Relaxed structures: TaPt2Si3

Films of TaPt2Si3 were cut with (010) or (110) faces. Each has the bulk's composition, and bare surfaces. Indices refer to the conventional cell of the ordered crystal (Pmc21). The in-plane lattice was held at the bulk's, and all atoms relaxed.

TaPt2Si3 (Pmc21), relaxed in PBEsol:
{"group": "Pmc2_1", "cell": {"a": 3.56, "b": 9.267, "c": 5.476}, "sites": [["Pt", "2a", 0, 0.2825, 0.9982], ["Pt", "2b", 0.5, 0.0332, 0.0044], ["Si", "2a", 0, 0.1215, 0.3458], ["Si", "2b", 0.5, 0.2184, 0.6846], ["Si", "2b", 0.5, 0.4306, 0.1663], ["Ta", "2a", 0, 0.3963, 0.502]]}

The (010) surface of TaPt2Si3 (Pmc21), 9.3 Å film, relaxed in r2SCAN:
12
Lattice="5.5086 0 0 0 3.5587 0 0 0 20.9818" pbc="T T F"
Si 3.714 1.779 6.559
Ta 5.489 0 6.968
Pt 2.721 0 7.77
Si 1.047 1.779 8.455
Si 4.632 0 9.37
Pt 2.785 1.779 10.185
Pt 0.031 1.779 10.797
Si 1.878 0 11.612
Si 3.801 1.779 12.527
Pt 5.475 0 13.212
Ta 2.735 0 14.014
Si 0.96 1.779 14.423

The (010) surface of TaPt2Si3 (Pmc21), 9.3 Å film, relaxed in PBEsol:
12
Lattice="5.4764 0 0 0 3.5603 0 0 0 20.9818" pbc="T T F"
Si 3.69 1.78 6.611
Ta 5.463 0 6.982
Pt 2.693 0 7.794
Si 1.025 1.78 8.47
Si 4.608 0 9.385
Pt 2.791 1.78 10.164
Pt 0.053 1.78 10.818
Si 1.869 0 11.597
Si 3.764 1.78 12.512
Pt 5.432 0 13.188
Ta 2.725 0 14
Si 0.952 1.78 14.371

The (110) surface of TaPt2Si3 (Pmc21), 10.0 Å film, relaxed in r2SCAN:
36
Lattice="5.5086 0 0 0 9.9895 0 0 0 22.5097" pbc="T T F"
Si 4.498 5.564 6.144
Si 1.772 8.918 7.127
Pt 5.397 7.508 7.252
Si 0.978 2.558 7.504
Ta 2.655 6.505 7.623
Pt 0.029 0.346 8.03
Pt 2.758 0.972 8.017
Ta 0.008 4.752 8.28
Pt 2.729 3.808 8.576
Si 3.777 8.732 8.567
Si 4.574 2.355 9.076
Si 0.87 6.891 9.383
Si 3.625 5.676 9.824
Si 1.833 0.24 10.134
Si 1.022 3.834 10.51
Pt 5.446 8.801 10.559
Ta 2.734 7.85 10.91
Pt 2.689 2.211 11.247
Pt 5.443 1.644 11.263
Ta 5.488 5.995 11.599
Si 3.776 0.02 12
Pt 2.692 5.043 11.951
Si 4.587 3.614 12.375
Si 0.871 8.168 12.686
Si 3.625 6.953 13.126
Si 1.82 1.5 13.433
Pt 5.483 0.047 13.934
Si 1.023 5.112 13.943
Ta 2.763 9.092 14.23
Pt 0.004 2.883 14.492
Pt 2.783 3.508 14.48
Ta 5.409 7.339 14.887
Si 3.732 1.296 15.006
Pt 2.643 6.336 15.258
Si 4.527 4.926 15.383
Si 1.744 8.28 16.365

The (110) surface of TaPt2Si3 (Pmc21), 10.0 Å film, relaxed in PBEsol:
36
Lattice="5.4764 0 0 0 9.9266 0 0 0 22.5097" pbc="T T F"
Si 4.451 5.466 6.14
Si 1.76 8.838 7.139
Pt 5.35 7.424 7.236
Si 0.962 2.514 7.495
Ta 2.622 6.429 7.615
Pt 2.76 0.955 8.013
Pt 0.034 0.32 8.063
Ta 0.02 4.706 8.27
Pt 2.714 3.776 8.561
Si 3.757 8.642 8.584
Si 4.551 2.329 9.128
Si 0.861 6.835 9.382
Si 3.613 5.633 9.817
Si 1.819 0.232 10.116
Si 1.016 3.814 10.498
Pt 5.403 8.737 10.561
Ta 2.711 7.792 10.907
Pt 2.714 2.214 11.194
Pt 5.452 1.616 11.316
Ta 5.449 5.965 11.602
Pt 2.665 5.02 11.949
Si 3.755 0.017 12.012
Si 4.558 3.598 12.394
Si 0.875 8.124 12.693
Si 3.599 6.922 13.128
Si 1.813 1.501 13.382
Pt 5.453 0.054 13.949
Si 1.019 5.115 13.925
Ta 2.758 9.051 14.24
Pt 2.772 3.51 14.446
Pt 0.021 2.875 14.497
Ta 5.36 7.328 14.894
Si 3.7 1.316 15.015
Pt 2.611 6.333 15.274
Si 4.499 4.919 15.371
Si 1.713 8.291 16.37
